Relaxed structures: CuInS2

Films of CuInS2 with (010) faces were cut to different thicknesses. Each has the bulk's composition, and bare surfaces. Indices refer to the conventional cell of the ordered crystal (Pna21). The in-plane lattice was held at the bulk's, and all atoms relaxed.

CuInS2 (Pna21), relaxed in PBEsol:
{"group": "Pna2_1", "cell": {"a": 6.716, "b": 7.742, "c": 6.383}, "sites": [["Cu", "4a", 0.0834, 0.1254, 0.0005], ["In", "4a", 0.0864, 0.6241, 0.0018], ["S", "4a", 0.0702, 0.1094, 0.6447], ["S", "4a", 0.0944, 0.6411, 0.6118]]}

CuInS2 (Pna21), relaxed in r2SCAN:
{"group": "Pna2_1", "cell": {"a": 6.768, "b": 7.799, "c": 6.431}, "sites": [["Cu", "4a", 0.084, 0.1256, 0], ["In", "4a", 0.0868, 0.6242, 0.0021], ["S", "4a", 0.0715, 0.1115, 0.6425], ["S", "4a", 0.0924, 0.6388, 0.6143]]}

CuInS2 (Pna21), relaxed in r2SCAN+D3(BJ):
{"group": "Pna2_1", "cell": {"a": 6.73, "b": 7.755, "c": 6.4}, "sites": [["Cu", "4a", 0.0845, 0.1255, 0.9998], ["In", "4a", 0.0871, 0.6241, 0.002], ["S", "4a", 0.071, 0.1112, 0.643], ["S", "4a", 0.0924, 0.6393, 0.6141]]}

The (010) surface of CuInS2 (Pna21), 3.9 Å film, relaxed in HSE06:
8
Lattice="6.4521 0 0 0 6.8113 0 0 0 15.1769" pbc="T T F"
S 5.688 4.031 6.327
S 2.146 6.337 6.674
In 3.483 4.374 7.082
Cu 6.369 5.878 7.401
Cu 6.369 2.472 7.776
In 3.483 0.968 8.095
S 2.146 2.931 8.503
S 5.688 0.625 8.85

The (010) surface of CuInS2 (Pna21), 3.9 Å film, relaxed in PBEsol:
8
Lattice="6.3826 0 0 0 6.7161 0 0 0 15.1769" pbc="T T F"
S 5.668 3.982 6.349
S 2.061 6.241 6.649
In 3.441 4.3 7.098
Cu 6.325 5.808 7.397
Cu 6.325 2.45 7.78
In 3.441 0.942 8.079
S 2.061 2.883 8.528
S 5.668 0.624 8.828

The (010) surface of CuInS2 (Pna21), 3.9 Å film, relaxed in r2SCAN:
8
Lattice="6.431 0 0 0 6.7688 0 0 0 15.1769" pbc="T T F"
S 5.698 4.003 6.342
S 2.1 6.3 6.663
In 3.471 4.347 7.084
Cu 6.36 5.841 7.398
Cu 6.36 2.456 7.779
In 3.471 0.963 8.093
S 2.1 2.916 8.513
S 5.698 0.618 8.835

The (010) surface of CuInS2 (Pna21), 3.9 Å film, relaxed in r2SCAN+D3(BJ):
8
Lattice="6.3997 0 0 0 6.7297 0 0 0 15.1769" pbc="T T F"
S 5.677 3.959 6.318
S 2.09 6.287 6.652
In 3.461 4.337 7.08
Cu 6.314 5.789 7.4
Cu 6.314 2.424 7.777
In 3.461 0.973 8.097
S 2.09 2.922 8.525
S 5.677 0.594 8.859

The (010) surface of CuInS2 (Pna21), 7.7 Å film, relaxed in HSE06:
16
Lattice="6.4521 0 0 0 6.8113 0 0 0 19.0482" pbc="T T F"
S 5.707 3.769 6.347
S 2.238 6.239 6.582
In 3.512 4.231 7.033
Cu 0.055 5.713 7.102
S 5.639 0.571 8.423
Cu 6.369 2.871 8.363
In 3.143 0.61 8.552
S 2.256 2.91 8.684
S 5.482 3.902 10.364
In 6.369 6.201 10.496
S 2.413 6.241 10.626
Cu 3.143 3.941 10.685
Cu 3.281 1.099 11.946
In 0.286 2.581 12.015
S 5.464 0.572 12.466
S 2.481 3.043 12.701

The (010) surface of CuInS2 (Pna21), 7.7 Å film, relaxed in PBEsol:
16
Lattice="6.3826 0 0 0 6.7161 0 0 0 19.0482" pbc="T T F"
S 5.706 3.724 6.399
S 2.164 6.163 6.623
In 3.489 4.175 7.075
Cu 0.059 5.628 7.198
S 5.608 0.617 8.382
Cu 6.293 2.861 8.41
In 3.111 0.609 8.597
S 2.178 2.899 8.739
S 5.37 3.818 10.309
In 6.303 6.107 10.452
Cu 3.101 3.855 10.638
S 2.416 6.099 10.667
Cu 3.25 1.088 11.85
In 0.298 2.541 11.974
S 5.356 0.553 12.425
S 2.515 2.993 12.649

The (010) surface of CuInS2 (Pna21), 7.7 Å film, relaxed in r2SCAN:
16
Lattice="6.431 0 0 0 6.7688 0 0 0 19.0482" pbc="T T F"
S 5.73 3.764 6.388
S 2.198 6.211 6.592
In 3.498 4.199 7.028
Cu 0.061 5.686 7.161
S 5.639 0.603 8.402
Cu 6.348 2.881 8.4
In 3.134 0.611 8.569
S 2.216 2.911 8.709
S 5.431 3.858 10.339
In 6.35 6.157 10.479
Cu 3.133 3.888 10.648
S 2.423 6.166 10.646
Cu 3.277 1.083 11.887
In 0.283 2.569 12.021
S 5.413 0.558 12.456
S 2.515 3.005 12.66

The (010) surface of CuInS2 (Pna21), 7.7 Å film, relaxed in r2SCAN+D3(BJ):
16
Lattice="6.3997 0 0 0 6.7297 0 0 0 19.0482" pbc="T T F"
S 5.711 3.715 6.368
S 2.182 6.181 6.591
In 3.494 4.181 7.024
Cu 0.047 5.634 7.17
S 5.612 0.594 8.404
Cu 6.316 2.868 8.396
In 3.114 0.613 8.568
S 2.209 2.909 8.713
S 5.408 3.821 10.335
In 6.313 6.117 10.48
S 2.412 6.135 10.644
Cu 3.116 3.861 10.652
Cu 3.247 1.096 11.878
In 0.294 2.549 12.024
S 5.382 0.549 12.457
S 2.511 3.014 12.68

The (010) surface of CuInS2 (Pna21), 11.6 Å film, relaxed in HSE06:
24
Lattice="6.4521 0 0 0 6.8113 0 0 0 22.9195" pbc="T T F"
S 5.735 3.836 6.323
S 2.255 6.291 6.556
In 3.531 4.281 6.983
Cu 0.072 5.775 7.11
Cu 6.374 2.939 8.34
S 5.66 0.63 8.443
In 3.164 0.652 8.529
S 2.262 2.939 8.597
S 5.534 3.941 10.357
Cu 3.19 4.05 10.461
In 6.396 6.263 10.502
S 2.433 6.268 10.584
S 2.433 2.862 12.336
In 6.396 2.857 12.417
Cu 3.19 0.644 12.458
S 5.534 0.535 12.563
S 2.262 6.345 14.322
In 3.164 4.057 14.391
S 5.66 4.036 14.477
Cu 6.374 6.345 14.58
Cu 0.072 2.37 15.81
In 3.531 0.875 15.937
S 2.255 2.886 16.364
S 5.735 0.43 16.596

The (010) surface of CuInS2 (Pna21), 11.6 Å film, relaxed in PBEsol:
24
Lattice="6.3826 0 0 0 6.7161 0 0 0 22.9195" pbc="T T F"
S 5.725 3.787 6.399
S 2.168 6.206 6.621
In 3.504 4.225 7.061
Cu 0.063 5.681 7.243
S 5.632 0.671 8.443
Cu 6.303 2.923 8.399
In 3.132 0.644 8.584
S 2.186 2.919 8.679
S 5.438 3.844 10.333
Cu 3.163 3.989 10.448
In 6.339 6.16 10.502
S 2.45 6.146 10.651
S 2.45 2.788 12.268
In 6.339 2.802 12.417
Cu 3.163 0.631 12.471
S 5.438 0.486 12.587
S 2.186 6.277 14.24
In 3.132 4.002 14.335
S 5.632 4.029 14.476
Cu 6.303 6.281 14.52
Cu 0.063 2.323 15.676
In 3.504 0.867 15.859
S 2.168 2.847 16.299
S 5.725 0.429 16.521

The (010) surface of CuInS2 (Pna21), 11.6 Å film, relaxed in r2SCAN:
24
Lattice="6.431 0 0 0 6.7688 0 0 0 22.9195" pbc="T T F"
S 5.753 3.824 6.37
S 2.208 6.255 6.58
In 3.518 4.249 6.998
Cu 0.071 5.738 7.184
S 5.661 0.657 8.436
Cu 6.358 2.946 8.376
In 3.155 0.649 8.553
S 2.224 2.935 8.639
S 5.49 3.887 10.343
Cu 3.184 4.014 10.453
In 6.383 6.21 10.498
S 2.45 6.202 10.62
S 2.45 2.817 12.3
In 6.383 2.826 12.422
Cu 3.184 0.629 12.467
S 5.49 0.502 12.577
S 2.224 6.319 14.28
In 3.155 4.033 14.367
S 5.661 4.042 14.483
Cu 6.358 6.33 14.543
Cu 0.071 2.354 15.736
In 3.518 0.865 15.922
S 2.208 2.871 16.339
S 5.753 0.44 16.55

The (010) surface of CuInS2 (Pna21), 11.6 Å film, relaxed in r2SCAN+D3(BJ):
24
Lattice="6.3997 0 0 0 6.7297 0 0 0 22.9195" pbc="T T F"
S 5.733 3.777 6.363
S 2.192 6.227 6.59
In 3.511 4.231 7.005
Cu 0.057 5.688 7.205
S 5.635 0.653 8.447
Cu 6.325 2.933 8.385
In 3.136 0.651 8.563
S 2.214 2.931 8.65
S 5.462 3.858 10.342
Cu 3.17 3.997 10.459
In 6.352 6.173 10.504
S 2.441 6.172 10.626
S 2.441 2.807 12.293
In 6.352 2.808 12.415
Cu 3.17 0.632 12.46
S 5.462 0.493 12.578
S 2.214 6.296 14.27
In 3.136 4.016 14.357
S 5.635 4.017 14.472
Cu 6.325 6.298 14.534
Cu 0.057 2.323 15.714
In 3.511 0.866 15.915
S 2.192 2.862 16.329
S 5.733 0.413 16.557

The (010) surface of CuInS2 (Pna21), 15.5 Å film, relaxed in HSE06:
32
Lattice="6.4521 0 0 0 6.8113 0 0 0 26.7908" pbc="T T F"
S 5.738 3.779 6.297
S 2.266 6.234 6.531
In 3.538 4.223 6.97
Cu 0.082 5.719 7.07
Cu 6.384 2.89 8.317
S 5.667 0.581 8.392
In 3.173 0.598 8.503
S 2.271 2.885 8.591
S 5.543 3.894 10.333
In 6.409 6.216 10.447
Cu 3.199 3.993 10.46
S 2.441 6.213 10.557
S 2.442 2.811 12.348
Cu 3.198 0.593 12.422
In 6.406 2.814 12.397
S 5.534 0.502 12.487
S 2.308 6.309 14.304
In 3.18 3.997 14.394
S 5.668 4 14.443
Cu 6.424 6.218 14.369
S 5.667 0.598 16.234
In 3.183 0.596 16.344
Cu 6.425 2.818 16.331
S 2.317 2.918 16.458
S 5.497 3.926 18.2
In 6.399 6.214 18.288
S 2.441 6.23 18.399
Cu 3.158 3.922 18.474
Cu 3.308 1.092 19.72
In 0.312 2.588 19.821
S 5.492 0.577 20.26
S 2.512 3.033 20.493

The (010) surface of CuInS2 (Pna21), 15.5 Å film, relaxed in PBEsol:
32
Lattice="6.3826 0 0 0 6.7161 0 0 0 26.7908" pbc="T T F"
S 5.727 3.735 6.399
S 2.178 6.149 6.622
In 3.509 4.168 7.077
Cu 0.072 5.63 7.231
S 5.634 0.628 8.416
Cu 6.309 2.88 8.403
In 3.138 0.592 8.586
S 2.191 2.867 8.706
S 5.442 3.804 10.333
Cu 3.165 3.929 10.481
In 6.349 6.119 10.469
S 2.454 6.09 10.65
S 2.464 2.74 12.317
Cu 3.174 0.578 12.443
In 6.351 2.765 12.413
S 5.444 0.457 12.533
Cu 6.366 6.138 14.348
S 2.253 6.259 14.257
In 3.16 3.952 14.377
S 5.655 3.976 14.473
S 5.645 0.626 16.14
In 3.158 0.597 16.322
Cu 6.357 2.787 16.309
S 2.25 2.912 16.457
S 5.382 3.849 18.085
In 6.329 6.124 18.205
Cu 3.118 3.836 18.388
S 2.443 6.088 18.374
Cu 3.263 1.086 19.56
In 0.318 2.548 19.714
S 5.369 0.567 20.169
S 2.536 2.981 20.391

The (010) surface of CuInS2 (Pna21), 15.5 Å film, relaxed in r2SCAN:
32
Lattice="6.431 0 0 0 6.7688 0 0 0 26.7908" pbc="T T F"
S 5.755 3.77 6.356
S 2.215 6.2 6.567
In 3.523 4.194 6.996
Cu 0.077 5.686 7.159
S 5.665 0.612 8.4
Cu 6.367 2.899 8.365
In 3.162 0.598 8.538
S 2.231 2.885 8.646
S 5.496 3.844 10.331
Cu 3.191 3.959 10.465
In 6.394 6.167 10.456
S 2.457 6.15 10.604
S 2.462 2.771 12.326
Cu 3.197 0.581 12.429
In 6.393 2.787 12.409
S 5.495 0.473 12.515
S 2.279 6.296 14.276
In 3.178 3.982 14.382
Cu 6.413 6.187 14.362
S 5.677 3.998 14.465
S 5.672 0.619 16.187
In 3.179 0.602 16.335
Cu 6.406 2.81 16.326
S 2.281 2.924 16.46
S 5.447 3.884 18.145
In 6.377 6.17 18.252
Cu 3.151 3.87 18.426
S 2.45 6.157 18.391
Cu 3.293 1.083 19.632
In 0.307 2.574 19.795
S 5.431 0.568 20.224
S 2.54 2.998 20.434

The (010) surface of CuInS2 (Pna21), 15.5 Å film, relaxed in r2SCAN+D3(BJ):
32
Lattice="6.3997 0 0 0 6.7297 0 0 0 26.7908" pbc="T T F"
S 5.736 3.722 6.36
S 2.202 6.168 6.586
In 3.515 4.169 7.011
Cu 0.066 5.635 7.188
S 5.638 0.605 8.417
Cu 6.334 2.883 8.385
In 3.143 0.596 8.559
S 2.221 2.876 8.668
S 5.468 3.815 10.34
Cu 3.176 3.938 10.483
In 6.362 6.128 10.47
S 2.446 6.116 10.621
S 2.452 2.756 12.33
Cu 3.183 0.582 12.434
In 6.363 2.767 12.412
S 5.466 0.464 12.522
S 2.266 6.266 14.269
In 3.163 3.962 14.379
Cu 6.383 6.148 14.356
S 5.652 3.973 14.461
S 5.646 0.614 16.17
In 3.163 0.601 16.321
Cu 6.376 2.791 16.308
S 2.268 2.915 16.451
S 5.42 3.853 18.123
In 6.342 6.134 18.232
Cu 3.134 3.846 18.406
S 2.438 6.125 18.373
Cu 3.266 1.095 19.603
In 0.315 2.561 19.78
S 5.402 0.561 20.205
S 2.536 3.007 20.431
